Relaxed structures: CuMnAs

Biaxial strain was applied to CuMnAs in the (001) plane. Positive strain is tensile. The atoms and the rest of the lattice relaxed, so that the only stress is the imposed one.

CuMnAs (P4/nmm), spin-polarized, not the ground state, relaxed in PBEsol:
{"group": "P4/nmm", "origin": 2, "cell": {"a": 3.539, "c": 6.378}, "sites": [["As", "2c", 0.25, 0.25, 0.2785], ["Cu", "2a", 0.25, 0.75, 0], ["Mn", "2c", 0.25, 0.25, 0.6504]]}

CuMnAs (P4/nmm), spin-polarized, not the ground state, relaxed in r2SCAN (doubtful):
{"group": "P4/nmm", "origin": 2, "cell": {"a": 3.833, "c": 6.238}, "sites": [["As", "2c", 0.25, 0.25, 0.2657], ["Cu", "2a", 0.25, 0.75, 0], ["Mn", "2c", 0.25, 0.25, 0.6785]]}

CuMnAs (P4/nmm), spin-polarized, not the ground state, relaxed in HSE06 (doubtful):
{"group": "P4/nmm", "origin": 2, "cell": {"a": 3.918, "c": 6.332}, "sites": [["As", "2c", 0.25, 0.25, 0.2593], ["Cu", "2a", 0.25, 0.75, 0], ["Mn", "2c", 0.25, 0.25, 0.6773]]}

CuMnAs (P4/nmm), spin-polarized, not the ground state, relaxed in HSE12 (doubtful):
{"group": "P4/nmm", "origin": 2, "cell": {"a": 3.936, "c": 6.334}, "sites": [["As", "2c", 0.25, 0.25, 0.2578], ["Cu", "2a", 0.25, 0.75, 0], ["Mn", "2c", 0.25, 0.25, 0.6769]]}

CuMnAs (P4/nmm), -1% biaxial strain in the (001) plane, spin-polarized, not the ground state, relaxed in PBEsol:
{"group": "P4/nmm", "origin": 2, "cell": {"a": 3.504, "c": 6.427}, "sites": [["As", "2c", 0.25, 0.25, 0.2787], ["Cu", "2a", 0.25, 0.75, 0], ["Mn", "2c", 0.25, 0.25, 0.6472]]}

CuMnAs (P4/nmm), -1% biaxial strain in the (001) plane, spin-polarized, not the ground state, relaxed in r2SCAN (doubtful):
{"group": "P4/nmm", "origin": 2, "cell": {"a": 3.795, "c": 6.293}, "sites": [["As", "2c", 0.25, 0.25, 0.2659], ["Cu", "2a", 0.25, 0.75, 0], ["Mn", "2c", 0.25, 0.25, 0.6752]]}

CuMnAs (P4/nmm), -1% biaxial strain in the (001) plane, spin-polarized, not the ground state, relaxed in HSE06 (doubtful):
{"group": "P4/nmm", "origin": 2, "cell": {"a": 3.88, "c": 6.39}, "sites": [["As", "2c", 0.25, 0.25, 0.2596], ["Cu", "2a", 0.25, 0.75, 0], ["Mn", "2c", 0.25, 0.25, 0.6756]]}

CuMnAs (P4/nmm), -1% biaxial strain in the (001) plane, spin-polarized, not the ground state, relaxed in HSE12 (doubtful):
{"group": "P4/nmm", "origin": 2, "cell": {"a": 3.896, "c": 6.393}, "sites": [["As", "2c", 0.25, 0.25, 0.2583], ["Cu", "2a", 0.25, 0.75, 0], ["Mn", "2c", 0.25, 0.25, 0.6749]]}

CuMnAs (P4/nmm), -2% biaxial strain in the (001) plane, spin-polarized, not the ground state, relaxed in PBEsol:
{"group": "P4/nmm", "origin": 2, "cell": {"a": 3.468, "c": 6.479}, "sites": [["As", "2c", 0.25, 0.25, 0.2788], ["Cu", "2a", 0.25, 0.75, 0], ["Mn", "2c", 0.25, 0.25, 0.6438]]}

CuMnAs (P4/nmm), -2% biaxial strain in the (001) plane, spin-polarized, not the ground state, relaxed in r2SCAN (doubtful):
{"group": "P4/nmm", "origin": 2, "cell": {"a": 3.756, "c": 6.358}, "sites": [["As", "2c", 0.25, 0.25, 0.2659], ["Cu", "2a", 0.25, 0.75, 0], ["Mn", "2c", 0.25, 0.25, 0.6706]]}

CuMnAs (P4/nmm), -2% biaxial strain in the (001) plane, spin-polarized, not the ground state, relaxed in HSE06 (doubtful):
{"group": "P4/nmm", "origin": 2, "cell": {"a": 3.841, "c": 6.458}, "sites": [["As", "2c", 0.25, 0.25, 0.2605], ["Cu", "2a", 0.25, 0.75, 0], ["Mn", "2c", 0.25, 0.25, 0.6732]]}

CuMnAs (P4/nmm), -2% biaxial strain in the (001) plane, spin-polarized, not the ground state, relaxed in HSE12 (doubtful):
{"group": "P4/nmm", "origin": 2, "cell": {"a": 3.857, "c": 6.456}, "sites": [["As", "2c", 0.25, 0.25, 0.2591], ["Cu", "2a", 0.25, 0.75, 0], ["Mn", "2c", 0.25, 0.25, 0.673]]}

CuMnAs (P4/nmm), -3% biaxial strain in the (001) plane, spin-polarized, not the ground state, relaxed in PBEsol:
{"group": "P4/nmm", "origin": 2, "cell": {"a": 3.433, "c": 6.53}, "sites": [["As", "2c", 0.25, 0.25, 0.279], ["Cu", "2a", 0.25, 0.75, 0], ["Mn", "2c", 0.25, 0.25, 0.6399]]}

CuMnAs (P4/nmm), -3% biaxial strain in the (001) plane, spin-polarized, not the ground state, relaxed in r2SCAN (doubtful):
{"group": "P4/nmm", "origin": 2, "cell": {"a": 3.718, "c": 6.427}, "sites": [["As", "2c", 0.25, 0.25, 0.2658], ["Cu", "2a", 0.25, 0.75, 0], ["Mn", "2c", 0.25, 0.25, 0.6657]]}

CuMnAs (P4/nmm), -3% biaxial strain in the (001) plane, spin-polarized, not the ground state, relaxed in HSE06 (doubtful):
{"group": "P4/nmm", "origin": 2, "cell": {"a": 3.802, "c": 6.517}, "sites": [["As", "2c", 0.25, 0.25, 0.2605], ["Cu", "2a", 0.25, 0.75, 0], ["Mn", "2c", 0.25, 0.25, 0.6708]]}

CuMnAs (P4/nmm), -3% biaxial strain in the (001) plane, spin-polarized, not the ground state, relaxed in HSE12 (doubtful):
{"group": "P4/nmm", "origin": 2, "cell": {"a": 3.817, "c": 6.513}, "sites": [["As", "2c", 0.25, 0.25, 0.2592], ["Cu", "2a", 0.25, 0.75, 0], ["Mn", "2c", 0.25, 0.25, 0.6707]]}

CuMnAs (P4/nmm), -3% biaxial strain in the (001) plane, other dimensions held, spin-polarized, not the ground state, relaxed in PBEsol:
{"group": "P4/nmm", "origin": 2, "cell": {"a": 3.433, "c": 6.377}, "sites": [["As", "2c", 0.25, 0.25, 0.2798], ["Cu", "2a", 0.25, 0.75, 0], ["Mn", "2c", 0.25, 0.25, 0.6424]]}

CuMnAs (P4/nmm), -3% biaxial strain in the (001) plane, other dimensions held, spin-polarized, not the ground state, relaxed in r2SCAN (doubtful):
{"group": "P4/nmm", "origin": 2, "cell": {"a": 3.718, "c": 6.239}, "sites": [["As", "2c", 0.25, 0.25, 0.268], ["Cu", "2a", 0.25, 0.75, 0], ["Mn", "2c", 0.25, 0.25, 0.6706]]}

CuMnAs (P4/nmm), -3% biaxial strain in the (001) plane, other dimensions held, spin-polarized, not the ground state, relaxed in HSE06 (doubtful):
{"group": "P4/nmm", "origin": 2, "cell": {"a": 3.802, "c": 6.332}, "sites": [["As", "2c", 0.25, 0.25, 0.2618], ["Cu", "2a", 0.25, 0.75, 0], ["Mn", "2c", 0.25, 0.25, 0.6738]]}

CuMnAs (P4/nmm), -3% biaxial strain in the (001) plane, other dimensions held, spin-polarized, not the ground state, relaxed in HSE12 (doubtful):
{"group": "P4/nmm", "origin": 2, "cell": {"a": 3.817, "c": 6.335}, "sites": [["As", "2c", 0.25, 0.25, 0.2603], ["Cu", "2a", 0.25, 0.75, 0], ["Mn", "2c", 0.25, 0.25, 0.6734]]}
